Relaxed structures: Li3Ge

In Li3Ge, a fraction x of the Ge atoms was replaced by Si. Every composition used one cell of 12 atoms with 3 of these sites, and the atoms and the lattice relaxed.

Li3Ge (Immm), relaxed in PBEsol (GPAW) (doubtful):
{"group": "Immm", "cell": {"a": 4.38, "b": 4.382, "c": 6.214}, "sites": [["Ge", "2c", 0, 0, 0.5], ["Li", "2a", 0, 0, 0], ["Li", "4j", 0, 0.5, 0.25]]}

Li3Ge (Immm), relaxed in optPBE-vdW (VASP):
{"group": "Immm", "cell": {"a": 4.4, "b": 4.401, "c": 6.239}, "sites": [["Ge", "2c", 0, 0, 0.5], ["Li", "2a", 0, 0, 0], ["Li", "4j", 0, 0.5, 0.2501]]}

Li3Ge (Immm), relaxed in LDA (VASP):
{"group": "Immm", "cell": {"a": 4.293, "b": 4.295, "c": 6.099}, "sites": [["Ge", "2c", 0, 0, 0.5], ["Li", "2a", 0, 0, 0], ["Li", "4j", 0, 0.5, 0.25]]}

Li9SiGe2 (Immm), relaxed in optPBE-vdW (VASP):
{"group": "Immm", "cell": {"a": 4.385, "b": 6.219, "c": 13.148}, "sites": [["Ge", "4j", 0, 0.5, 0.3335], ["Li", "2a", 0, 0, 0], ["Li", "4h", 0, 0.2473, 0.5], ["Li", "4i", 0, 0, 0.334], ["Li", "8l", 0, 0.2513, 0.1659], ["Si", "2d", 0, 0.5, 0]]}

Li9SiGe2 (Immm), relaxed in LDA (VASP):
{"group": "Immm", "cell": {"a": 4.283, "b": 6.082, "c": 12.843}, "sites": [["Ge", "4j", 0, 0.5, 0.3334], ["Li", "2a", 0, 0, 0], ["Li", "4h", 0, 0.2487, 0.5], ["Li", "4i", 0, 0, 0.3343], ["Li", "8l", 0, 0.2508, 0.1662], ["Si", "2d", 0, 0.5, 0]]}

Li9SiGe2 (Immm), relaxed in r2SCAN (VASP):
{"group": "Immm", "cell": {"a": 4.356, "b": 6.163, "c": 13.072}, "sites": [["Ge", "4j", 0, 0.5, 0.3337], ["Li", "2a", 0, 0, 0], ["Li", "4h", 0, 0.2469, 0.5], ["Li", "4i", 0, 0, 0.3336], ["Li", "8l", 0, 0.2515, 0.1662], ["Si", "2d", 0, 0.5, 0]]}

Li9Si2Ge (Immm), relaxed in optPBE-vdW (VASP):
{"group": "Immm", "cell": {"a": 4.369, "b": 6.195, "c": 13.1}, "sites": [["Ge", "2b", 0, 0.5, 0.5], ["Li", "2c", 0, 0, 0.5], ["Li", "4g", 0, 0.2527, 0], ["Li", "4i", 0, 0, 0.1674], ["Li", "8l", 0, 0.2486, 0.3326], ["Si", "4j", 0, 0.5, 0.1668]]}

Li9Si2Ge (Immm), relaxed in LDA (VASP):
{"group": "Immm", "cell": {"a": 4.27, "b": 6.064, "c": 12.807}, "sites": [["Ge", "2b", 0, 0.5, 0.5], ["Li", "2c", 0, 0, 0.5], ["Li", "4g", 0, 0.2515, 0], ["Li", "4i", 0, 0, 0.1676], ["Li", "8l", 0, 0.2492, 0.3329], ["Si", "4j", 0, 0.5, 0.1668]]}

Li9Si2Ge (Immm), relaxed in r2SCAN (VASP):
{"group": "Immm", "cell": {"a": 4.345, "b": 6.149, "c": 13.03}, "sites": [["Ge", "2b", 0, 0.5, 0.5], ["Li", "2c", 0, 0, 0.5], ["Li", "4g", 0, 0.2521, 0], ["Li", "4i", 0, 0, 0.1675], ["Li", "8l", 0, 0.2489, 0.3326], ["Si", "4j", 0, 0.5, 0.1668]]}

Li3Si (Immm), relaxed in PBEsol (GPAW):
{"group": "Immm", "cell": {"a": 4.334, "b": 4.337, "c": 6.151}, "sites": [["Li", "2a", 0, 0, 0], ["Li", "4j", 0, 0.5, 0.25], ["Si", "2c", 0, 0, 0.5]]}

Li3Si (Immm), relaxed in optPBE-vdW (VASP):
{"group": "Immm", "cell": {"a": 4.351, "b": 4.354, "c": 6.171}, "sites": [["Li", "2a", 0, 0, 0], ["Li", "4j", 0, 0.5, 0.2499], ["Si", "2c", 0, 0, 0.5]]}

Li3Si (Immm), relaxed in LDA (VASP):
{"group": "Immm", "cell": {"a": 4.257, "b": 4.258, "c": 6.048}, "sites": [["Li", "2a", 0, 0, 0], ["Li", "4j", 0, 0.5, 0.2501], ["Si", "2c", 0, 0, 0.5]]}

Li3Si (Immm), relaxed in r2SCAN (VASP):
{"group": "Immm", "cell": {"a": 4.338, "b": 4.339, "c": 6.124}, "sites": [["Li", "2a", 0, 0, 0], ["Li", "4j", 0, 0.5, 0.2495], ["Si", "2c", 0, 0, 0.5]]}
